HgZn2SSe2 (Cm)

This crystal was built from CdZn2SSe2 (Cm; itself made from ZnSe by substitution) by replacing Cd by Hg.

The geometry is from r2SCAN (our DFT code, 500 eV cutoff) under symmetry constraints. Single-point runs followed with the hybrid HSE06 (our DFT code).

Computing times, on virtual CPUs of a shared AMD EPYC server
Method | k-points | One run
r2SCAN (our DFT code) | 6×6×5 | 79 s on 1 CPU
r2SCAN+D3(BJ)-ATM (our DFT code) | 6×6×5 | 38 s on 1 CPU
MGGAC (VASP) | 6×6×5 | not given
HSE06 (our DFT code) | 4×4×3 | 72 s on 1 CPU
HSEsol (our DFT code) | 4×4×3 | 80 s on 1 CPU
One run is the wall time to compute the 6-atom cell from scratch, at fixed geometry with those k-points, plus any analysis of its bands, orbitals and charges, which differs between methods.

Spin-orbit coupling is left out of the properties listed below, though the crystal holds Hg. The formation energy's elemental references include the S8 molecule. For the thermal conductivity, force constants were fitted to randomly displaced supercells, with k-meshes of their own, for the phonons' Boltzmann equation with three-phonon, four-phonon and isotope scattering. The crystal is perfect, ordered and at its 0 K volume, and conduction and scattering by electrons are left out. With r2SCAN or PBEsol, half of about 90 measured crystals came within a fifth and nine in ten within a factor of 2, not counting the softest and most anharmonic, for which no value is given. Heat that tunnels between modes is added, by Wigner's formula. A random alloy can conduct several times less than an ordered one, and tens of times less if its masses differ widely. A learned potential lacks long-range dipole forces, and is typically 10 to 25% from DFT.

The crystal is monoclinic (Cm). Its primitive cell in fractional coordinates:
a, b, c = 7.022, 7.022, 5.768 Å; α, β, γ = 113.92°, 113.92°, 33.3°
S 0.511 0.511 0.7783
Zn 0.0035 0.0035 0.9878
Zn 0.6585 0.6585 0.6661
Se 0.1546 0.1546 0.4185
Se 0.8338 0.8338 0.0467
Hg 0.3387 0.3387 0.3526

At 0 K, r2SCAN finds no imaginary vibration at the zone centre.

Property | Method and value
Band gap (eV) | r2SCAN gives 0.89, HSE06 gives 1.44
Formation energy (eV/atom) | r2SCAN gives −0.666
Volume per atom (Å³) | r2SCAN gives 23.58
Mean lattice thermal conductivity at 300 K (W/(m K)) | r2SCAN gives 2.46

In r2SCAN the gap is direct; the valence edge is mainly Se p. All-electron WC in the program FLEUR disagrees on the band gap, giving 0.32 eV. WC in the program Quantum ESPRESSO disagrees on the band gap, giving 0.34 eV.